Relaxed structures: Pd3Ag

Films of Pd3Ag with (100) faces were cut to different thicknesses. Each has the bulk's composition, and bare surfaces. The in-plane lattice was held at the bulk's, and all atoms relaxed.

The (100) surface of Pd3Ag (I4/mmm), 3.9 Å film, relaxed in PBEsol:
8
Lattice="3.898 0 0 0 7.9113 0 0 0 14.9471" pbc="T T F"
Ag 1.949 3.956 6.22
Pd 0 1.797 6.596
Pd 0 6.114 6.596
Pd 1.949 0 6.765
Pd 0 3.956 8.182
Pd 1.949 2.158 8.351
Pd 1.949 5.753 8.351
Ag 0 0 8.727

The (100) surface of Pd3Ag (I4/mmm), 5.8 Å film, relaxed in PBEsol:
12
Lattice="3.898 0 0 0 7.9113 0 0 0 16.8942" pbc="T T F"
Ag 1.949 3.956 6.413
Pd 1.949 0 6.55
Pd 0 1.924 6.564
Pd 0 5.987 6.564
Ag 0 0 8.447
Pd 1.949 2.032 8.447
Pd 0 3.956 8.447
Pd 1.949 5.879 8.447
Pd 1.949 0 10.344
Pd 0 1.924 10.33
Pd 0 5.987 10.33
Ag 1.949 3.956 10.481

The (100) surface of Pd3Ag (I4/mmm), 7.8 Å film, relaxed in PBEsol:
16
Lattice="3.898 0 0 0 7.9113 0 0 0 18.8413" pbc="T T F"
Ag 1.949 3.956 6.4
Pd 1.949 0 6.551
Pd 0 1.903 6.568
Pd 0 6.009 6.568
Pd 1.949 1.987 8.445
Pd 0 3.956 8.38
Pd 1.949 5.924 8.445
Ag 0 0 8.506
Ag 1.949 3.956 10.336
Pd 0 1.968 10.396
Pd 0 5.943 10.396
Pd 1.949 0 10.461
Pd 1.949 2.053 12.274
Pd 0 3.956 12.29
Pd 1.949 5.858 12.274
Ag 0 0 12.441
